Relaxed structures: Ba4SbSe2Br

One point defect at a time was put into Ba4SbSe2Br: Br vacancy; Ba vacancy (next to 2 Br, 2 Sb and 2 Se); Sb interstitial. The perfect cell has 32 atoms. Its lattice was held, and the atoms relaxed.

Ba4SbSe2Br (I4/mmm), relaxed in PBEsol (Quantum ESPRESSO):
{"group": "I4/mmm", "cell": {"a": 6.69, "c": 13.427}, "sites": [["Ba", "4c", 0, 0.5, 0], ["Ba", "4e", 0, 0, 0.2462], ["Br", "2b", 0, 0, 0.5], ["Sb", "2a", 0, 0, 0], ["Se", "4d", 0, 0.5, 0.25]]}

A neutral Br vacancy in Ba4SbSe2Br (I4/mmm), 32-atom cell, spin-polarized, relaxed in PBEsol (Quantum ESPRESSO):
{"group": "I4/mmm", "cell": {"a": 9.461, "c": 26.854}, "sites": [["Ba", "4e", 0, 0, 0.1257], ["Ba", "4e", 0, 0, 0.3728], ["Ba", "8f", 0.25, 0.25, 0.25], ["Ba", "8g", 0, 0.5, 0.1231], ["Ba", "8h", 0.249, 0.249, 0], ["Br", "2b", 0, 0, 0.5], ["Br", "4d", 0, 0.5, 0.25], ["Sb", "4c", 0, 0.5, 0], ["Sb", "4e", 0, 0, 0.2491], ["Se", "16m", 0.2499, 0.2499, 0.375]]}

A neutral Ba vacancy (next to 2 Br, 2 Sb and 2 Se) in Ba4SbSe2Br (I4/mmm), 32-atom cell, spin-polarized, relaxed in PBEsol (Quantum ESPRESSO):
{"group": "Fmmm", "cell": {"a": 13.38, "b": 13.38, "c": 26.854}, "sites": [["Ba", "4a", 0, 0, 0], ["Ba", "8e", 0.25, 0.25, 0], ["Ba", "8f", 0.25, 0.25, 0.25], ["Ba", "8i", 0, 0, 0.2457], ["Ba", "16m", 0, 0.2457, 0.3762], ["Ba", "16n", 0.2438, 0, 0.3761], ["Br", "8c", 0, 0.25, 0.25], ["Br", "8g", 0.2442, 0, 0], ["Sb", "8d", 0.25, 0, 0.25], ["Sb", "8h", 0, 0.2485, 0], ["Se", "8i", 0, 0, 0.1241], ["Se", "8i", 0, 0, 0.3634], ["Se", "16j", 0.25, 0.25, 0.1252]]}

A neutral Sb interstitial in Ba4SbSe2Br (I4/mmm), 32-atom cell, relaxed in PBEsol (Quantum ESPRESSO):
33
Lattice="6.6901 6.6901 0 -6.6901 6.6901 0 6.6901 0 13.4272" pbc="T T T"
Sb 0.138 6.631 0.035
Ba 3.422 6.656 0.028
Br 3.465 9.918 0.025
Sb 0.027 13.283 0.003
Ba 0.077 9.945 0.051
Ba 0.179 3.302 0.153
Se 1.921 1.122 1.786
Ba 0.062 6.67 3.348
Se 3.293 6.649 3.396
Ba 3.324 9.871 3.442
Se -0.03 9.982 3.398
Se -0.14 3.447 3.527
Ba 3.326 3.409 3.467
Ba 6.499 6.549 3.499
Sb -3.354 6.553 3.569
Ba 0.016 3.346 6.741
Ba 0.02 10.016 6.749
Sb 3.376 3.363 6.784
Br 0.004 6.692 6.775
Ba 3.339 6.694 6.751
Br 6.668 6.677 6.822
Sb 3.365 10.053 6.755
Ba 10.027 6.708 6.944
Se 3.428 6.671 9.993
Ba 3.429 3.313 10.059
Ba 6.806 6.65 10.146
Ba 0.094 6.675 10.116
Ba 3.431 10.014 10.055
Se 6.778 10.013 10.135
Se 6.766 3.314 10.153
Se 10.132 6.684 10.173
Ba 3.558 6.438 13.147
Br 3.561 10.161 13.312
